Relaxed structures: BaGd2CoO5

In BaGd2CoO5, one Co atom in 4 was replaced by Mn, Ni or Cu. All runs used one cell of 36 atoms, in which the atoms and the lattice relaxed.

BaGd2CoO5 (Immm), spin-polarized, relaxed in PBEsol:
{"group": "Immm", "cell": {"a": 3.683, "b": 5.776, "c": 11.498}, "sites": [["Ba", "2a", 0, 0, 0], ["Co", "2c", 0, 0, 0.5], ["Gd", "4j", 0, 0.5, 0.2033], ["O", "2d", 0, 0.5, 0], ["O", "8l", 0, 0.2421, 0.3533]]}

BaGd2CoO5 (Immm), spin-polarized, relaxed in r2SCAN:
{"group": "Immm", "cell": {"a": 3.77, "b": 5.844, "c": 11.602}, "sites": [["Ba", "2a", 0, 0, 0], ["Co", "2c", 0, 0, 0.5], ["Gd", "4j", 0, 0.5, 0.2033], ["O", "2d", 0, 0.5, 0], ["O", "8l", 0, 0.242, 0.3515]]}

Mn substituting for Co in BaGd2CoO5 (Immm), 1 in 4, spin-polarized, relaxed in PBEsol:
{"group": "Fmmm", "cell": {"a": 7.41, "b": 11.556, "c": 23.006}, "sites": [["Ba", "8e", 0.25, 0.25, 0], ["Ba", "8i", 0, 0, 0.2503], ["Co", "4a", 0, 0, 0], ["Co", "8f", 0.25, 0.25, 0.25], ["Gd", "16m", 0, 0.2492, 0.3511], ["Gd", "16n", 0.2453, 0, 0.1023], ["Mn", "4b", 0, 0, 0.5], ["O", "8c", 0, 0.25, 0.25], ["O", "8g", 0.2463, 0, 0.5], ["O", "16m", 0, 0.1203, 0.4277], ["O", "16m", 0, 0.1215, 0.0743], ["O", "32p", 0.2497, 0.1288, 0.3236]]}

Mn substituting for Co in BaGd2CoO5 (Immm), 1 in 4, spin-polarized, relaxed in r2SCAN:
{"group": "Fmmm", "cell": {"a": 7.509, "b": 11.682, "c": 23.271}, "sites": [["Ba", "8e", 0.25, 0.25, 0], ["Ba", "8i", 0, 0, 0.2504], ["Co", "4a", 0, 0, 0], ["Co", "8f", 0.25, 0.25, 0.25], ["Gd", "16m", 0, 0.249, 0.3513], ["Gd", "16n", 0.2448, 0, 0.102], ["Mn", "4b", 0, 0, 0.5], ["O", "8c", 0, 0.25, 0.25], ["O", "8g", 0.2444, 0, 0.5], ["O", "16m", 0, 0.1198, 0.4283], ["O", "16m", 0, 0.1216, 0.0745], ["O", "32p", 0.2495, 0.1285, 0.3253]]}

Ni substituting for Co in BaGd2CoO5 (Immm), 1 in 4, spin-polarized, relaxed in PBEsol:
{"group": "Fmmm", "cell": {"a": 7.4, "b": 11.542, "c": 22.883}, "sites": [["Ba", "8e", 0.25, 0.25, 0], ["Ba", "8i", 0, 0, 0.2501], ["Co", "4a", 0, 0, 0], ["Co", "8f", 0.25, 0.25, 0.25], ["Gd", "16m", 0, 0.2497, 0.1481], ["Gd", "16n", 0.2496, 0, 0.101], ["Ni", "4b", 0, 0, 0.5], ["O", "8c", 0, 0.25, 0.25], ["O", "8g", 0.2469, 0, 0], ["O", "16m", 0, 0.1203, 0.0726], ["O", "16m", 0, 0.1212, 0.4272], ["O", "32p", 0.25, 0.1293, 0.3237]]}

Ni substituting for Co in BaGd2CoO5 (Immm), 1 in 4, spin-polarized, relaxed in r2SCAN:
{"group": "Fmmm", "cell": {"a": 7.541, "b": 11.677, "c": 23.15}, "sites": [["Ba", "8e", 0.25, 0.25, 0], ["Ba", "8i", 0, 0, 0.2499], ["Co", "4a", 0, 0, 0], ["Co", "8f", 0.25, 0.25, 0.25], ["Gd", "16m", 0, 0.2493, 0.3519], ["Gd", "16n", 0.2491, 0, 0.1013], ["Ni", "4b", 0, 0, 0.5], ["O", "8c", 0, 0.25, 0.25], ["O", "8g", 0.2492, 0, 0], ["O", "16m", 0, 0.1206, 0.4272], ["O", "16m", 0, 0.1211, 0.0747], ["O", "32p", 0.2493, 0.1291, 0.3244]]}

Cu substituting for Co in BaGd2CoO5 (Immm), 1 in 4, spin-polarized, relaxed in PBEsol:
{"group": "Fmmm", "cell": {"a": 7.35, "b": 11.567, "c": 23.115}, "sites": [["Ba", "8e", 0.25, 0.25, 0], ["Ba", "8i", 0, 0, 0.2505], ["Co", "4a", 0, 0, 0], ["Co", "8f", 0.25, 0.25, 0.25], ["Cu", "4b", 0, 0, 0.5], ["Gd", "16m", 0, 0.2478, 0.1487], ["Gd", "16n", 0.2474, 0, 0.3984], ["O", "8c", 0, 0.25, 0.25], ["O", "8g", 0.2478, 0, 0], ["O", "16m", 0, 0.1199, 0.0728], ["O", "16m", 0, 0.124, 0.423], ["O", "32p", 0.2497, 0.1289, 0.1775]]}

Cu substituting for Co in BaGd2CoO5 (Immm), 1 in 4, spin-polarized, relaxed in r2SCAN (doubtful):
{"group": "Fmmm", "cell": {"a": 7.487, "b": 11.69, "c": 23.296}, "sites": [["Ba", "8e", 0.25, 0.25, 0], ["Ba", "8i", 0, 0, 0.2502], ["Co", "4a", 0, 0, 0], ["Co", "8f", 0.25, 0.25, 0.25], ["Cu", "4b", 0, 0, 0.5], ["Gd", "16m", 0, 0.2487, 0.1485], ["Gd", "16n", 0.2484, 0, 0.3983], ["O", "8c", 0, 0.25, 0.25], ["O", "8g", 0.2477, 0, 0.5], ["O", "16m", 0, 0.1201, 0.0733], ["O", "16m", 0, 0.1227, 0.4242], ["O", "32p", 0.2494, 0.1287, 0.1759]]}
